Relaxed structures: Sn2GeSe3

Biaxial strain was applied to Sn2GeSe3 in the (11-20) plane. Positive strain is tensile. Indices refer to the conventional cell of the ordered crystal (P3m1). On the cubic axes of the simpler crystal in which Ge and Sn aren't told apart, (11-20) is of the type {110}. The atoms and the rest of the lattice relaxed, so that the only stress is the imposed one.

Sn2GeSe3 (P3m1), -1.6% biaxial strain in the (11-20) plane, relaxed in PBEsol (our DFT code):
{"group": "Cm", "cell": {"a": 7.001, "b": 4.15, "c": 9.981, "beta": 90.0}, "sites": [["Ge", "2a", 0.1664, 0.5, 0.6863], ["Se", "2a", 0.1669, 0.5, 0.1867], ["Se", "2a", 0.3337, 0, 0.8373], ["Se", "2a", 0.5, 0.5, 0.5361], ["Sn", "2a", 0, 0, 0.0113], ["Sn", "2a", 0.333, 0, 0.3613]]}

Sn2GeSe3 (P3m1), -1.6% biaxial strain in the (11-20) plane, relaxed in SOGGA11 (VASP) (doubtful):
{"group": "Cm", "cell": {"a": 6.936, "b": 4.123, "c": 9.878, "beta": 90.0}, "sites": [["Ge", "2a", 0.1666, 0.5, 0.6868], ["Se", "2a", 0, 0, 0.5376], ["Se", "2a", 0.1667, 0.5, 0.1864], ["Se", "2a", 0.3332, 0, 0.8354], ["Sn", "2a", 0.0001, 0, 0.0103], ["Sn", "2a", 0.3334, 0, 0.3627]]}

Sn2GeSe3 (P3m1), -1.6% biaxial strain in the (11-20) plane, relaxed in LDA (CP2K):
{"group": "Cm", "cell": {"a": 6.939, "b": 4.105, "c": 9.973, "beta": 90.0}, "sites": [["Ge", "2a", 0.1664, 0.5, 0.6865], ["Se", "2a", 0.1668, 0.5, 0.1866], ["Se", "2a", 0.3337, 0, 0.8378], ["Se", "2a", 0.4999, 0.5, 0.5354], ["Sn", "2a", 0.0001, 0, 0.0119], ["Sn", "2a", 0.333, 0, 0.361]]}

Sn2GeSe3 (P3m1), -0.8% biaxial strain in the (11-20) plane, relaxed in PBEsol (our DFT code):
{"group": "Cm", "cell": {"a": 7.058, "b": 4.128, "c": 10.063, "beta": 90.0}, "sites": [["Ge", "2a", 0.1659, 0.5, 0.6844], ["Se", "2a", 0.0004, 0, 0.538], ["Se", "2a", 0.1672, 0.5, 0.1886], ["Se", "2a", 0.334, 0, 0.8392], ["Sn", "2a", 0.3329, 0, 0.3595], ["Sn", "2a", 0.4997, 0.5, 0.0096]]}

Sn2GeSe3 (P3m1), -0.8% biaxial strain in the (11-20) plane, relaxed in LDA (CP2K):
{"group": "Cm", "cell": {"a": 6.995, "b": 4.085, "c": 10.054, "beta": 90.0}, "sites": [["Ge", "2a", 0.1662, 0.5, 0.6841], ["Se", "2a", 0.0002, 0, 0.5375], ["Se", "2a", 0.167, 0.5, 0.189], ["Se", "2a", 0.3338, 0, 0.8404], ["Sn", "2a", 0.333, 0, 0.3585], ["Sn", "2a", 0.4999, 0.5, 0.0097]]}

Sn2GeSe3 (P3m1), +0.8% biaxial strain in the (11-20) plane, relaxed in PBEsol (our DFT code):
{"group": "Cm", "cell": {"a": 7.172, "b": 4.089, "c": 10.225, "beta": 90.0}, "sites": [["Ge", "2a", 0.3316, 0, 0.3203], ["Se", "2a", 0.0009, 0, 0.4576], ["Se", "2a", 0.1681, 0.5, 0.1559], ["Se", "2a", 0.3345, 0, 0.8068], ["Sn", "2a", 0.1656, 0.5, 0.6453], ["Sn", "2a", 0.4993, 0.5, 0.9949]]}

Sn2GeSe3 (P3m1), +0.8% biaxial strain in the (11-20) plane, relaxed in r2SCAN (our DFT code):
{"group": "Cm", "cell": {"a": 7.195, "b": 4.103, "c": 10.891, "beta": 90.0}, "sites": [["Ge", "2a", 0.3343, 0, 0.331], ["Se", "2a", 0.0004, 0, 0.4483], ["Se", "2a", 0.1666, 0.5, 0.1443], ["Se", "2a", 0.3334, 0, 0.7956], ["Sn", "2a", 0.1661, 0.5, 0.6562], ["Sn", "2a", 0.4993, 0.5, 0.0054]]}

Sn2GeSe3 (P3m1), +0.8% biaxial strain in the (11-20) plane, relaxed in LDA (CP2K):
{"group": "Cm", "cell": {"a": 7.108, "b": 4.053, "c": 10.216, "beta": 90.0}, "sites": [["Ge", "2a", 0.3337, 0, 0.3231], ["Se", "2a", 0.1667, 0.5, 0.1525], ["Se", "2a", 0.3332, 0, 0.8039], ["Se", "2a", 0.4998, 0.5, 0.4557], ["Sn", "2a", 0.0001, 0, 0.9972], ["Sn", "2a", 0.1665, 0.5, 0.6484]]}

Sn2GeSe3 (P3m1), +1.6% biaxial strain in the (11-20) plane, relaxed in PBEsol (our DFT code):
{"group": "Cm", "cell": {"a": 7.229, "b": 4.069, "c": 10.306, "beta": 90.0}, "sites": [["Ge", "2a", 0.3272, 0, 0.3218], ["Se", "2a", 0.0027, 0, 0.4563], ["Se", "2a", 0.1714, 0.5, 0.1543], ["Se", "2a", 0.3371, 0, 0.8053], ["Sn", "2a", 0.1637, 0.5, 0.6468], ["Sn", "2a", 0.498, 0.5, 0.9963]]}

Sn2GeSe3 (P3m1), +1.6% biaxial strain in the (11-20) plane, relaxed in r2SCAN (our DFT code):
{"group": "Cm", "cell": {"a": 7.252, "b": 4.085, "c": 10.977, "beta": 90.0}, "sites": [["Ge", "2a", 0.3337, 0, 0.3318], ["Se", "2a", 0.1674, 0.5, 0.1434], ["Se", "2a", 0.3336, 0, 0.7946], ["Se", "2a", 0.4997, 0.5, 0.4475], ["Sn", "2a", 0.1659, 0.5, 0.6571], ["Sn", "2a", 0.4997, 0.5, 0.0063]]}

Sn2GeSe3 (P3m1), +1.6% biaxial strain in the (11-20) plane, relaxed in LDA (CP2K):
{"group": "Cm", "cell": {"a": 7.165, "b": 4.035, "c": 10.297, "beta": 90.0}, "sites": [["Ge", "2a", 0.3264, 0, 0.3242], ["Se", "2a", 0.0025, 0, 0.455], ["Se", "2a", 0.1723, 0.5, 0.1513], ["Se", "2a", 0.3374, 0, 0.8029], ["Sn", "2a", 0.1634, 0.5, 0.6494], ["Sn", "2a", 0.498, 0.5, 0.998]]}

Sn2GeSe3 (P3m1), +1.6% biaxial strain in the (11-20) plane, other dimensions held, relaxed in PBEsol (our DFT code):
{"group": "Cm", "cell": {"a": 7.229, "b": 4.108, "c": 10.306, "beta": 90.0}, "sites": [["Ge", "2a", 0.3293, 0, 0.3225], ["Se", "2a", 0.0017, 0, 0.4557], ["Se", "2a", 0.1697, 0.5, 0.1535], ["Se", "2a", 0.3357, 0, 0.8046], ["Sn", "2a", 0.1648, 0.5, 0.6475], ["Sn", "2a", 0.4987, 0.5, 0.9969]]}

Sn2GeSe3 (P3m1), +1.6% biaxial strain in the (11-20) plane, other dimensions held, relaxed in r2SCAN (our DFT code):
{"group": "Cm", "cell": {"a": 7.252, "b": 4.121, "c": 10.977, "beta": 90.0}, "sites": [["Ge", "2a", 0.3339, 0, 0.3322], ["Se", "2a", 0.1669, 0.5, 0.1429], ["Se", "2a", 0.3335, 0, 0.7943], ["Se", "2a", 0.5, 0.5, 0.4473], ["Sn", "2a", 0.1661, 0.5, 0.6575], ["Sn", "2a", 0.4996, 0.5, 0.0066]]}

Sn2GeSe3 (P3m1), +1.6% biaxial strain in the (11-20) plane, other dimensions held, relaxed in LDA (CP2K):
{"group": "Cm", "cell": {"a": 7.165, "b": 4.071, "c": 10.297, "beta": 90.0}, "sites": [["Ge", "2a", 0.331, 0, 0.3248], ["Se", "2a", 0.0009, 0, 0.4543], ["Se", "2a", 0.1688, 0.5, 0.1506], ["Se", "2a", 0.3348, 0, 0.8022], ["Sn", "2a", 0.1653, 0.5, 0.6501], ["Sn", "2a", 0.4992, 0.5, 0.9988]]}
